Relaxed structures: Zr2Pt2GaBi

In Zr2Pt2GaBi, one Ga atom in 4 was replaced by Si or Tl. All runs used one cell of 24 atoms, in which the atoms and the lattice relaxed.

Zr2Pt2GaBi (I-42d), relaxed in r2SCAN+SOC:
{"group": "I-42d", "cell": {"a": 6.353, "c": 12.662}, "sites": [["Bi", "4b", 0, 0, 0.5], ["Ga", "4a", 0, 0, 0], ["Pt", "8d", 0.2342, 0.75, 0.125], ["Zr", "8c", 0, 0, 0.2443]]}

Si substituting for Ga in Zr2Pt2GaBi (I-42d), 1 in 4, relaxed in r2SCAN:
24
Lattice="-3.1771 3.1773 -6.3247 3.1771 -3.1773 -6.3247 -6.353 -6.3535 0" pbc="T T T"
Zr 0.002 -0.021 -9.554
Ga 0 -3.177 -9.479
Bi -3.177 0 -9.485
Zr -3.158 -3.17 -9.421
Pt -4.814 -4.622 -7.96
Pt -1.583 -1.7 -7.894
Zr -6.353 -3.176 -6.387
Zr 0 -3.177 -6.367
Bi -6.344 -6.351 -6.324
Zr -3.176 -6.354 -6.297
Bi -0.009 -6.356 -6.324
Ga -9.522 -3.172 -6.325
Ga -3.184 -3.181 -6.325
Zr -3.177 0 -6.249
Pt -4.613 -7.892 -4.701
Pt -1.74 -4.816 -4.701
Pt -4.663 -1.587 -4.744
Pt -1.69 1.587 -4.744
Si -3.176 -6.354 -3.17
Bi -6.353 -3.176 -3.162
Zr -3.179 -3.156 -3.229
Zr -0.019 -0.006 -3.096
Pt -4.716 -4.908 -1.635
Pt -1.594 -1.477 -1.569

Si substituting for Ga in Zr2Pt2GaBi (I-42d), 1 in 4, relaxed in PBEsol:
24
Lattice="-3.1566 3.1568 -6.2819 3.1566 -3.1568 -6.2819 -6.3123 -6.3128 0" pbc="T T T"
Zr 0.002 -0.021 -9.482
Bi -3.156 -6.313 -9.421
Zr -3.138 -3.151 -9.364
Ga 0 -3.157 -9.416
Pt -4.784 -4.593 -7.906
Pt -1.573 -1.688 -7.841
Bi -6.302 -6.312 -6.282
Zr -3.156 -6.313 -6.261
Bi -0.01 -6.314 -6.282
Zr -6.312 -3.156 -6.336
Ga -3.163 -3.163 -6.282
Zr 0 -3.157 -6.317
Zr -3.156 0 -6.214
Pt -4.584 -7.841 -4.668
Pt -1.728 -4.785 -4.668
Pt -4.634 -1.576 -4.712
Pt -1.679 1.577 -4.712
Zr -3.158 -3.136 -3.201
Si -3.156 -6.313 -3.148
Bi 0 -3.157 -3.141
Zr -0.018 -0.006 -3.082
Pt -4.685 -4.876 -1.624
Pt -1.583 -1.468 -1.559
Ga -6.305 -6.307 0

Si substituting for Ga in Zr2Pt2GaBi (I-42d), 1 in 4, relaxed in HSE06:
24
Lattice="-3.1649 3.1648 -6.3054 3.1649 -3.1648 -6.3054 -6.3318 -6.3317 0" pbc="T T T"
Ga -0.001 -3.165 -9.451
Bi -3.165 -0.001 -9.457
Zr 0.003 -0.02 -9.526
Zr -3.148 -3.161 -9.389
Pt -4.795 -4.624 -7.934
Pt -1.579 -1.678 -7.871
Zr -6.331 -3.166 -6.371
Zr -0.001 -3.165 -6.351
Bi -6.323 -6.33 -6.306
Zr -3.166 -6.331 -6.272
Bi -0.01 -6.332 -6.306
Ga -9.49 -3.163 -6.306
Ga -3.172 -3.169 -6.306
Zr -3.165 -0.001 -6.227
Pt -4.614 -7.863 -4.685
Pt -1.719 -4.799 -4.685
Pt -4.663 -1.582 -4.731
Pt -1.668 1.581 -4.731
Si -3.166 -6.331 -3.16
Bi -6.331 -3.166 -3.155
Zr -3.169 -3.145 -3.221
Zr -0.018 -0.005 -3.084
Pt -4.703 -4.874 -1.629
Pt -1.587 -1.488 -1.565

Tl substituting for Ga in Zr2Pt2GaBi (I-42d), 1 in 4, relaxed in r2SCAN:
24
Lattice="-3.1921 3.1918 -6.3742 3.1921 -3.1918 -6.3742 -6.3841 -6.3835 0" pbc="T T T"
Bi -3.192 -6.384 -9.559
Tl -6.384 -3.192 -9.554
Zr -0.006 -0.026 -9.644
Zr -3.165 -3.194 -9.481
Pt -1.597 -1.687 -7.98
Pt -4.72 -4.728 -7.895
Zr 0 -3.192 -6.474
Zr -6.384 -3.192 -6.415
Ga -3.183 -3.179 -6.374
Bi -6.378 0.002 -6.375
Bi -0.006 -0.002 -6.375
Ga -3.201 3.179 -6.374
Zr -3.192 -6.384 -6.3
Zr -3.192 0 -6.306
Pt -1.644 -4.716 -4.841
Pt 1.644 -1.667 -4.841
Pt -4.686 -1.592 -4.78
Pt -1.698 1.592 -4.78
Zr -3.186 -3.166 -3.27
Bi 0 -3.192 -3.187
Ga -3.192 0 -3.194
Zr -0.027 0.002 -3.106
Pt -1.595 -1.504 -1.606
Pt -4.856 -4.847 -1.521

Tl substituting for Ga in Zr2Pt2GaBi (I-42d), 1 in 4, relaxed in PBEsol:
24
Lattice="-3.1717 3.1714 -6.3299 3.1717 -3.1714 -6.3299 -6.343 -6.3425 0" pbc="T T T"
Zr -0.005 -0.023 -9.569
Tl -6.343 -3.171 -9.488
Bi -3.172 0 -9.493
Zr -3.146 -3.174 -9.423
Pt -1.587 -1.676 -7.925
Pt -4.691 -4.7 -7.842
Zr -6.343 -3.171 -6.365
Zr 0 -3.171 -6.423
Zr -3.171 -6.343 -6.261
Ga -3.163 -3.157 -6.33
Bi -6.336 0.002 -6.33
Zr -3.172 0 -6.269
Bi -0.007 -0.002 -6.33
Ga -3.18 3.157 -6.33
Pt -1.632 -4.688 -4.806
Pt 1.633 -1.655 -4.806
Pt -4.657 -1.582 -4.746
Pt -1.686 1.583 -4.746
Bi -6.343 -3.171 -3.164
Zr -3.167 -3.148 -3.239
Ga -3.172 0 -3.171
Zr -0.025 0.002 -3.093
Pt -1.584 -1.495 -1.595
Pt -4.823 -4.814 -1.512

Tl substituting for Ga in Zr2Pt2GaBi (I-42d), 1 in 4, relaxed in r2SCAN+SOC:
24
Lattice="-3.1887 3.1884 -6.3686 3.1887 -3.1884 -6.3686 -6.3774 -6.3768 0" pbc="T T T"
Bi -3.189 -6.377 -9.551
Zr -0.006 -0.024 -9.635
Tl -6.377 -3.188 -9.546
Zr -3.163 -3.191 -9.473
Pt -1.596 -1.686 -7.974
Pt -4.717 -4.723 -7.889
Zr 0 -3.188 -6.468
Zr -6.377 -3.188 -6.41
Ga -3.179 -3.177 -6.369
Bi -6.371 0.003 -6.369
Bi -0.006 -0.003 -6.369
Ga -3.198 3.177 -6.369
Zr -3.189 -6.377 -6.293
Zr -3.189 0 -6.301
Pt -1.643 -4.713 -4.835
Pt 1.643 -1.664 -4.835
Pt -4.681 -1.591 -4.775
Pt -1.696 1.591 -4.775
Zr -3.183 -3.165 -3.266
Bi 0 -3.188 -3.184
Ga -3.189 0 -3.191
Zr -0.025 0.003 -3.104
Pt -1.593 -1.503 -1.606
Pt -4.85 -4.842 -1.521

Tl substituting for Ga in Zr2Pt2GaBi (I-42d), 1 in 4, relaxed in HSE06:
24
Lattice="-3.1806 3.1803 -6.3549 3.1806 -3.1803 -6.3549 -6.3614 -6.361 0" pbc="T T T"
Zr -0.005 -0.024 -9.616
Bi -3.181 -6.361 -9.531
Tl -6.361 -3.181 -9.526
Zr -3.155 -3.182 -9.45
Pt -1.591 -1.668 -7.955
Pt -4.709 -4.725 -7.877
Zr 0 -3.18 -6.454
Zr -6.361 -3.181 -6.398
Ga -3.172 -3.17 -6.355
Bi -6.355 0.002 -6.356
Bi -0.006 -0.002 -6.356
Ga -3.189 3.17 -6.355
Zr -3.181 -6.361 -6.28
Zr -3.181 0 -6.285
Pt -1.626 -4.705 -4.822
Pt 1.626 -1.656 -4.822
Pt -4.684 -1.587 -4.765
Pt -1.677 1.587 -4.765
Zr -3.175 -3.156 -3.261
Bi 0 -3.18 -3.178
Ga -3.181 0 -3.184
Zr -0.026 0.001 -3.095
Pt -1.589 -1.513 -1.6
Pt -4.833 -4.817 -1.522
